Relaxed structures: PbGe4O9

In PbGe4O9, every Ge atom was replaced by Si, Ti or Sn. Each began in the structure of PbGe4O9, and the atoms and the lattice relaxed within its symmetry.

PbSi4O9 (C2), relaxed in r2SCAN (our DFT code):
{"group": "C2", "cell": {"a": 7.053, "b": 11.111, "c": 4.353, "beta": 114.08}, "sites": [["O", "2a", 0, 0.2506, 0], ["O", "4c", 0.1127, 0.8096, 0.8415], ["O", "4c", 0.1173, 0.5779, 0.8459], ["O", "4c", 0.1815, 0.4194, 0.4653], ["O", "4c", 0.2248, 0.6911, 0.3871], ["Pb", "2a", 0, 0.9998, 0], ["Si", "2a", 0, 0.6901, 0], ["Si", "2b", 0, 0.5047, 0.5], ["Si", "4c", 0.2158, 0.2886, 0.3154]]}

PbSi4O9 (C2), relaxed in PBEsol (our DFT code):
{"group": "C2", "cell": {"a": 7.051, "b": 11.09, "c": 4.374, "beta": 114.32}, "sites": [["O", "2a", 0, 0.2495, 0], ["O", "4c", 0.1113, 0.8104, 0.8415], ["O", "4c", 0.1201, 0.5779, 0.8493], ["O", "4c", 0.1832, 0.42, 0.4669], ["O", "4c", 0.2253, 0.6895, 0.3877], ["Pb", "2a", 0, 0.001, 0], ["Si", "2a", 0, 0.6902, 0], ["Si", "2b", 0, 0.5055, 0.5], ["Si", "4c", 0.2172, 0.2884, 0.3164]]}

PbSi4O9 (C2), relaxed in SG4 (VASP):
{"group": "C2", "cell": {"a": 7.048, "b": 11.082, "c": 4.376, "beta": 114.35}, "sites": [["O", "2a", 0, 0.2499, 0], ["O", "4c", 0.111, 0.8104, 0.8413], ["O", "4c", 0.1202, 0.5779, 0.8495], ["O", "4c", 0.183, 0.4199, 0.4668], ["O", "4c", 0.2254, 0.6892, 0.3878], ["Pb", "2a", 0, 0.0015, 0], ["Si", "2a", 0, 0.6902, 0], ["Si", "2b", 0, 0.5056, 0.5], ["Si", "4c", 0.2175, 0.2884, 0.3166]]}

PbSi4O9 (C2), relaxed in r2SCAN+rVV10 (our DFT code):
{"group": "C2", "cell": {"a": 7.028, "b": 11.077, "c": 4.345, "beta": 114.07}, "sites": [["O", "2a", 0, 0.2504, 0], ["O", "4c", 0.1118, 0.8097, 0.8409], ["O", "4c", 0.1182, 0.5778, 0.8468], ["O", "4c", 0.1825, 0.4197, 0.4659], ["O", "4c", 0.226, 0.6903, 0.3873], ["Pb", "2a", 0, 0.0013, 0], ["Si", "2a", 0, 0.6901, 0], ["Si", "2b", 0, 0.5047, 0.5], ["Si", "4c", 0.2162, 0.2885, 0.316]]}

PbTi4O9 (C2), relaxed in r2SCAN (our DFT code):
{"group": "C2", "cell": {"a": 7.592, "b": 11.325, "c": 4.997, "beta": 116.51}, "sites": [["O", "2a", 0, 0.2546, 0], ["O", "4c", 0.0979, 0.8217, 0.8371], ["O", "4c", 0.1495, 0.5753, 0.9019], ["O", "4c", 0.1876, 0.4225, 0.5006], ["O", "4c", 0.189, 0.6668, 0.4294], ["Pb", "2a", 0, 0.9951, 0], ["Ti", "2a", 0, 0.6802, 0], ["Ti", "2b", 0, 0.5295, 0.5], ["Ti", "4c", 0.2316, 0.2934, 0.3181]]}

PbTi4O9 (C2), relaxed in PBEsol (our DFT code):
{"group": "C2", "cell": {"a": 7.538, "b": 11.302, "c": 4.994, "beta": 117.6}, "sites": [["O", "2a", 0, 0.259, 0], ["O", "4c", 0.0883, 0.821, 0.8256], ["O", "4c", 0.1535, 0.5761, 0.9071], ["O", "4c", 0.1888, 0.4221, 0.5053], ["O", "4c", 0.1933, 0.6629, 0.4339], ["Pb", "2a", 0, 0.9975, 0], ["Ti", "2a", 0, 0.6802, 0], ["Ti", "2b", 0, 0.53, 0.5], ["Ti", "4c", 0.2378, 0.2939, 0.3257]]}

PbTi4O9 (C2), relaxed in SG4 (VASP):
{"group": "C2", "cell": {"a": 7.543, "b": 11.32, "c": 5.003, "beta": 117.84}, "sites": [["O", "2a", 0, 0.2601, 0], ["O", "4c", 0.0865, 0.8209, 0.8235], ["O", "4c", 0.1541, 0.5762, 0.9081], ["O", "4c", 0.1888, 0.4219, 0.506], ["O", "4c", 0.1943, 0.6623, 0.4348], ["Pb", "2a", 0, 0.9978, 0], ["Ti", "2a", 0, 0.6802, 0], ["Ti", "2b", 0, 0.53, 0.5], ["Ti", "4c", 0.2391, 0.294, 0.3272]]}

PbTi4O9 (C2), relaxed in r2SCAN+rVV10 (our DFT code):
{"group": "C2", "cell": {"a": 7.552, "b": 11.296, "c": 4.986, "beta": 117.16}, "sites": [["O", "2a", 0, 0.2575, 0], ["O", "4c", 0.0913, 0.8215, 0.8292], ["O", "4c", 0.1518, 0.5753, 0.9056], ["O", "4c", 0.1895, 0.4221, 0.5061], ["O", "4c", 0.1925, 0.664, 0.4325], ["Pb", "2a", 0, 0.9978, 0], ["Ti", "2a", 0, 0.6805, 0], ["Ti", "2b", 0, 0.5293, 0.5], ["Ti", "4c", 0.2356, 0.2939, 0.3232]]}

PbSn4O9 (C2), relaxed in r2SCAN (our DFT code):
{"group": "C2", "cell": {"a": 7.916, "b": 11.717, "c": 5.321, "beta": 117.32}, "sites": [["O", "2a", 0, 0.2448, 0], ["O", "4c", 0.0913, 0.8238, 0.8428], ["O", "4c", 0.1555, 0.5691, 0.9108], ["O", "4c", 0.185, 0.6639, 0.4339], ["O", "4c", 0.2048, 0.4231, 0.5344], ["Pb", "2a", 0, 0.9959, 0], ["Sn", "2a", 0, 0.6843, 0], ["Sn", "2b", 0, 0.5357, 0.5], ["Sn", "4c", 0.2324, 0.299, 0.3171]]}

PbSn4O9 (C2), relaxed in PBEsol (our DFT code):
{"group": "C2", "cell": {"a": 7.902, "b": 11.729, "c": 5.33, "beta": 118.11}, "sites": [["O", "2a", 0, 0.2446, 0], ["O", "4c", 0.0837, 0.8246, 0.8324], ["O", "4c", 0.1591, 0.5692, 0.9153], ["O", "4c", 0.1896, 0.6613, 0.4367], ["O", "4c", 0.2075, 0.423, 0.5418], ["Pb", "2a", 0, 0.9982, 0], ["Sn", "2a", 0, 0.6841, 0], ["Sn", "2b", 0, 0.5357, 0.5], ["Sn", "4c", 0.2361, 0.2999, 0.322]]}

PbSn4O9 (C2), relaxed in SG4 (VASP):
{"group": "C2", "cell": {"a": 7.908, "b": 11.751, "c": 5.336, "beta": 118.4}, "sites": [["O", "2a", 0, 0.2465, 0], ["O", "4c", 0.0805, 0.8243, 0.8278], ["O", "4c", 0.1602, 0.5696, 0.9164], ["O", "4c", 0.1912, 0.6603, 0.4376], ["O", "4c", 0.2073, 0.4227, 0.5428], ["Pb", "2a", 0, 0.9989, 0], ["Sn", "2a", 0, 0.6838, 0], ["Sn", "2b", 0, 0.5357, 0.5], ["Sn", "4c", 0.2381, 0.2999, 0.3246]]}

PbSn4O9 (C2), relaxed in r2SCAN+rVV10 (our DFT code):
{"group": "C2", "cell": {"a": 7.899, "b": 11.663, "c": 5.305, "beta": 117.86}, "sites": [["O", "2a", 0, 0.2459, 0], ["O", "4c", 0.0866, 0.8242, 0.8364], ["O", "4c", 0.1571, 0.5683, 0.9152], ["O", "4c", 0.187, 0.6622, 0.4367], ["O", "4c", 0.2058, 0.4225, 0.5402], ["Pb", "2a", 0, 0.9988, 0], ["Sn", "2a", 0, 0.6841, 0], ["Sn", "2b", 0, 0.5354, 0.5], ["Sn", "4c", 0.2351, 0.3001, 0.3197]]}

PbSn4O9 (C2), relaxed in HSE12s (our DFT code):
{"group": "C2", "cell": {"a": 7.876, "b": 11.661, "c": 5.29, "beta": 116.57}, "sites": [["O", "2a", 0, 0.2452, 0], ["O", "4c", 0.0975, 0.823, 0.8513], ["O", "4c", 0.1528, 0.5708, 0.904], ["O", "4c", 0.1808, 0.6667, 0.43], ["O", "4c", 0.2015, 0.4232, 0.5239], ["Pb", "2a", 0, 0.992, 0], ["Sn", "2a", 0, 0.6845, 0], ["Sn", "2b", 0, 0.5353, 0.5], ["Sn", "4c", 0.2294, 0.2971, 0.3136]]}

PbSn4O9 (C2), relaxed in WC (SIESTA):
{"group": "C2", "cell": {"a": 8.056, "b": 11.731, "c": 5.382, "beta": 120.66}, "sites": [["O", "2a", 0, 0.2475, 0], ["O", "4c", 0.064, 0.8257, 0.8057], ["O", "4c", 0.1659, 0.5677, 0.9307], ["O", "4c", 0.1974, 0.6547, 0.4501], ["O", "4c", 0.2105, 0.4198, 0.5639], ["Pb", "2a", 0, 0.0108, 0], ["Sn", "2a", 0, 0.6826, 0], ["Sn", "2b", 0, 0.5341, 0.5], ["Sn", "4c", 0.2483, 0.3039, 0.3333]]}

PbTi4O9 (C2), held on the lattice of PbGe4O9, relaxed in r2SCAN (our DFT code):
{"group": "C2", "cell": {"a": 7.359, "b": 11.5, "c": 4.65, "beta": 114.88}, "sites": [["O", "2a", 0, 0.2544, 0], ["O", "4c", 0.0869, 0.8215, 0.8245], ["O", "4c", 0.1564, 0.5768, 0.909], ["O", "4c", 0.1933, 0.4227, 0.5117], ["O", "4c", 0.1994, 0.6619, 0.4291], ["Pb", "2a", 0, 0.003, 0], ["Ti", "2a", 0, 0.6843, 0], ["Ti", "2b", 0, 0.5273, 0.5], ["Ti", "4c", 0.2331, 0.2919, 0.3297]]}

PbTi4O9 (C2), held on the lattice of PbGe4O9, relaxed in PBEsol (our DFT code):
{"group": "C2", "cell": {"a": 7.359, "b": 11.465, "c": 4.678, "beta": 115.23}, "sites": [["O", "2a", 0, 0.2555, 0], ["O", "4c", 0.0844, 0.8215, 0.8218], ["O", "4c", 0.1581, 0.5775, 0.9099], ["O", "4c", 0.1925, 0.4224, 0.5112], ["O", "4c", 0.1988, 0.6608, 0.4299], ["Pb", "2a", 0, 0.0027, 0], ["Ti", "2a", 0, 0.6841, 0], ["Ti", "2b", 0, 0.5284, 0.5], ["Ti", "4c", 0.235, 0.2918, 0.3307]]}

PbTi4O9 (C2), held on the lattice of PbGe4O9, relaxed in SG4 (VASP):
{"group": "C2", "cell": {"a": 7.357, "b": 11.457, "c": 4.677, "beta": 115.27}, "sites": [["O", "2a", 0, 0.256, 0], ["O", "4c", 0.083, 0.8217, 0.8203], ["O", "4c", 0.1587, 0.5776, 0.9108], ["O", "4c", 0.1927, 0.4222, 0.5125], ["O", "4c", 0.1994, 0.6601, 0.4302], ["Pb", "2a", 0, 0.0035, 0], ["Ti", "2a", 0, 0.6842, 0], ["Ti", "2b", 0, 0.5285, 0.5], ["Ti", "4c", 0.2357, 0.2917, 0.3315]]}

PbTi4O9 (C2), held on the lattice of PbGe4O9, relaxed in r2SCAN+rVV10 (our DFT code):
{"group": "C2", "cell": {"a": 7.326, "b": 11.45, "c": 4.64, "beta": 114.9}, "sites": [["O", "2a", 0, 0.2549, 0], ["O", "4c", 0.0842, 0.8218, 0.8212], ["O", "4c", 0.1575, 0.5768, 0.9102], ["O", "4c", 0.1943, 0.4224, 0.5148], ["O", "4c", 0.2007, 0.6606, 0.4295], ["Pb", "2a", 0, 0.0047, 0], ["Ti", "2a", 0, 0.6846, 0], ["Ti", "2b", 0, 0.5276, 0.5], ["Ti", "4c", 0.2342, 0.2918, 0.3315]]}
